Crystal record: MgPtSi (P4/nmm)

MgPtSi was derived from MgNiSi (P4/nmm) by replacing Ni by Pt.

We optimised the atoms and lattice with plane-wave PBEsol in VASP, keeping the symmetry. We then ran the hybrid M06-SX (VASP) on the result. For comparison we relaxed it with the machine-learned potential PET-OMAD-S and OFR2 (VASP).

Computing times, on virtual CPUs of a shared Intel Xeon server
Method | k-points | One run
PBEsol (VASP) | 9×9×6 | 58 s on 1 CPU
r2SCAN (VASP) | 9×9×6 | 4.6 min on 1 CPU
OFR2 (VASP) | 9×9×6 | 80 s on 6 CPUs
M06-SX (VASP) | 8×8×6 | 7.4 min on 12 CPUs
PET-OMAD-S | n/a | under 1 s on 1 CPU
One run is the wall time to compute the 6-atom cell from scratch, at fixed geometry with those k-points, plus any analysis of its bands, orbitals and charges, which differs between methods. M06-SX (VASP) takes its exact exchange from every second k-point along each axis.

A machine-learned potential finds that this structure, once disturbed, distorts and gains at least 26 meV per atom. M06-SX tends to make a metal's bands too wide and its moments too large, so a GGA is often nearer to measurement. M06-SX is a screened hybrid meta-GGA of the Minnesota family, meant for both molecules and solids. OFR2 is an orbital-free form of r2SCAN, made for metals, which takes the density's Laplacian in place of the kinetic energy density. The density of states is a broadened average over interpolated bands, and can be 20% or more from the value at the Fermi level itself.

Property | PBEsol | M06-SX | PET-OMAD-S | OFR2
Formation energy (eV/atom) | −0.551 | n/a | n/a | −0.506
Volume per atom (Å³) | 16.92 | n/a | 17.31 | 16.89
Density of states at E_F (states/eV per atom) | 0.53 | 0.34 | n/a | 0.53
Highest phonon at Γ (cm⁻¹) | 361 | n/a | 363 | n/a

It has no band gap in PBEsol, and the states at the Fermi level are mainly Pt d. It has none in M06-SX either.

A sample of this composition has been made, with a cell that fits Pnma (Kudo et al., 2015).

At 0 K, PBEsol finds it unstable against strain, though LDA in the program GPAW finds no imaginary vibration at the zone centre.

Tetragonal, P4/nmm (No. 129, origin choice 1), with a = 4.063 Å, c = 6.151 Å
Mg 2c (1/2, 0, 0.331)
Si 2c (0, 1/2, 0.236)
Pt 2a (0, 0, 0)